Relaxed structures: Pd4Au5

The outermost plane of Au on both faces of a (001) film of Pd4Au5 was replaced by Cu, Zn or Ag. The film has 18 atoms in its cell. They relaxed, at the in-plane lattice that an earlier step gave it.

A (001) film of Pd4Au5, about 12 Å thick ({100} on the underlying cubic axes), relaxed in PBEsol:
18
Lattice="2.8361 0 0 0 8.4778 0 0 0 23.0126" pbc="T T F"
Au 0 0 6.477
Pd 0 2.839 6.599
Pd 0 5.639 6.599
Au 1.418 1.428 8.526
Au 1.418 7.05 8.526
Au 1.418 4.239 8.555
Pd 0 2.818 10.53
Pd 0 5.66 10.53
Au 0 0 10.571
Au 1.418 4.239 12.442
Pd 1.418 1.421 12.482
Pd 1.418 7.057 12.482
Au 0 0 14.458
Au 0 2.811 14.487
Au 0 5.667 14.487
Pd 1.418 1.4 16.413
Pd 1.418 7.078 16.413
Au 1.418 4.239 16.535

A (001) film of Pd4Au5, about 12 Å thick ({100} on the underlying cubic axes), with Cu for the outermost Au, relaxed in PBEsol:
18
Lattice="2.8361 0 0 0 8.4778 0 0 0 23.0579" pbc="T T F"
Pd 0 2.807 6.643
Pd 0 5.671 6.643
Cu 0 0 6.848
Au 1.418 1.423 8.543
Au 1.418 7.055 8.543
Au 1.418 4.239 8.574
Au 0 0 10.59
Pd 0 2.819 10.555
Pd 0 5.659 10.555
Pd 1.418 1.42 12.503
Au 1.418 4.239 12.468
Pd 1.418 7.058 12.503
Au 0 0 14.484
Au 0 2.816 14.514
Au 0 5.662 14.514
Cu 1.418 4.239 16.21
Pd 1.418 1.432 16.415
Pd 1.418 7.046 16.415

A (001) film of Pd4Au5, about 12 Å thick ({100} on the underlying cubic axes), with Zn for the outermost Au, relaxed in PBEsol:
18
Lattice="2.8361 0 0 0 8.4778 0 0 0 23.0579" pbc="T T F"
Pd 0 2.656 6.608
Pd 0 5.822 6.608
Zn 0 0 6.734
Au 1.418 4.239 8.481
Au 1.418 1.416 8.58
Au 1.418 7.062 8.58
Pd 0 2.832 10.539
Pd 0 5.646 10.539
Au 0 0 10.615
Au 1.418 4.239 12.443
Pd 1.418 1.407 12.519
Pd 1.418 7.071 12.519
Au 0 2.823 14.478
Au 0 5.655 14.478
Au 0 0 14.577
Zn 1.418 4.239 16.324
Pd 1.418 1.583 16.45
Pd 1.418 6.894 16.45

A (001) film of Pd4Au5, about 12 Å thick ({100} on the underlying cubic axes), with Ag for the outermost Au, relaxed in PBEsol:
18
Lattice="2.8361 0 0 0 8.4778 0 0 0 23.0579" pbc="T T F"
Ag 0 0 6.504
Pd 0 2.855 6.641
Pd 0 5.623 6.641
Au 1.418 1.423 8.533
Au 1.418 7.055 8.533
Au 1.418 4.239 8.598
Au 0 0 10.578
Pd 0 2.817 10.561
Pd 0 5.661 10.561
Pd 1.418 1.422 12.497
Au 1.418 4.239 12.48
Pd 1.418 7.056 12.497
Au 0 0 14.46
Au 0 2.816 14.525
Au 0 5.662 14.525
Pd 1.418 1.384 16.417
Pd 1.418 7.094 16.417
Ag 1.418 4.239 16.554
